Relaxed structures: CoPtNi4Si6

In CoPtNi4Si6, every Co atom was replaced by Ru, W or Ir. Each began in the structure of CoPtNi4Si6, and the atoms and the lattice relaxed within its symmetry.

CoPtNi4Si6 (Pmm2), relaxed in r2SCAN:
{"group": "Pmm2", "cell": {"a": 3.106, "b": 3.216, "c": 14.219}, "sites": [["Co", "1a", 0, 0, 0.4506], ["Ni", "1a", 0, 0, 0.1024], ["Ni", "1a", 0, 0, 0.7799], ["Ni", "1d", 0.5, 0.5, 0.5588], ["Ni", "1d", 0.5, 0.5, 0.8808], ["Pt", "1d", 0.5, 0.5, 0.2187], ["Si", "1a", 0, 0, 0.2919], ["Si", "1a", 0, 0, 0.6145], ["Si", "1a", 0, 0, 0.9422], ["Si", "1d", 0.5, 0.5, 0.0442], ["Si", "1d", 0.5, 0.5, 0.3976], ["Si", "1d", 0.5, 0.5, 0.7183]]}

WPtNi4Si6 (P4mm), relaxed in r2SCAN:
{"group": "P4mm", "cell": {"a": 3.193, "c": 14.655}, "sites": [["Ni", "1a", 0, 0, 0.2136], ["Ni", "1a", 0, 0, 0.9027], ["Ni", "1b", 0.5, 0.5, 0.1168], ["Ni", "1b", 0.5, 0.5, 0.4301], ["Pt", "1b", 0.5, 0.5, 0.7909], ["Si", "1a", 0, 0, 0.0575], ["Si", "1a", 0, 0, 0.3715], ["Si", "1a", 0, 0, 0.7214], ["Si", "1b", 0.5, 0.5, 0.2739], ["Si", "1b", 0.5, 0.5, 0.6172], ["Si", "1b", 0.5, 0.5, 0.9589], ["W", "1a", 0, 0, 0.5456]]}
